Trigonal TaBGe2 from first principles

TaBGe2 was modelled from VBGe2 (R3m; itself made from SiGe by substitution) by replacing V by Ta.

How was it computed?
Structure relaxed by PBEsol in the program GPAW. Relaxed separately: the machine-learned potential PET-OMat-S.

Computing times, on virtual CPUs of a shared server
Method | k-points | One run
PBEsol (GPAW) | 15×15×15 | 2.5 min on 6 CPUs
PET-OMat-S | n/a | under 1 s on 1 CPU
One run is the wall time to compute the 4-atom cell from scratch, at fixed geometry with those k-points, plus any analysis of its bands, orbitals and charges, which differs between methods.

A machine-learned potential finds that this structure, once disturbed, distorts and gains at least 122 meV per atom. The density of states is a broadened average over interpolated bands, and can be 20% or more from the value at the Fermi level itself. The Fermi velocity is from interpolated bands, which at times puts it 10 to 20% too low.

Where are the atoms?
{"space_group": "R3m (No. 160, hexagonal axes)", "abc_angstrom": [3.186, 3.186, 20.516], "angles": [90, 90, 120], "sites": [["B", "3a", 0, 0, 0.5618], ["Ta", "3a", 0, 0, 0.9604], ["Ge", "3a", 0, 0, 0.3938], ["Ge", "3a", 0, 0, 0.834]]}

What does the calculation predict?
Method | Formation energy (eV/atom) | Volume per atom (Å³) | Density of states at E_F (states/eV per atom) | Mean Fermi velocity (10⁵ m/s)
PBEsol | 0.131 | 15.03 | 0.30 | 7.4
PET-OMat-S | 0.224 | 15.53 | n/a | n/a

It has no band gap in PBEsol, and the states at the Fermi level are mainly Ta d and Ge p.

What is known of its stability?
At 0 K, PET-OMat-S finds it unstable against strain. In PBEsol it is unstable against its elements.